Relaxed structures: HfZr2VN4

In HfZr2VN4, every V atom was replaced by Ti, Cr or Ta. Each began in the structure of HfZr2VN4, and the atoms and the lattice relaxed within its symmetry.

HfZr2TaN4 (P4mm), held on the lattice of HfZr2VN4, relaxed in PBE (VASP):
{"group": "P4mm", "cell": {"a": 3.192, "c": 8.969}, "sites": [["Hf", "1a", 0, 0, 0.4974], ["N", "1a", 0, 0, 0.2528], ["N", "1a", 0, 0, 0.7473], ["N", "1b", 0.5, 0.5, 0.0032], ["N", "1b", 0.5, 0.5, 0.4964], ["Ta", "1b", 0.5, 0.5, 0.2482], ["Zr", "1a", 0, 0, 0.0035], ["Zr", "1b", 0.5, 0.5, 0.7512]]}
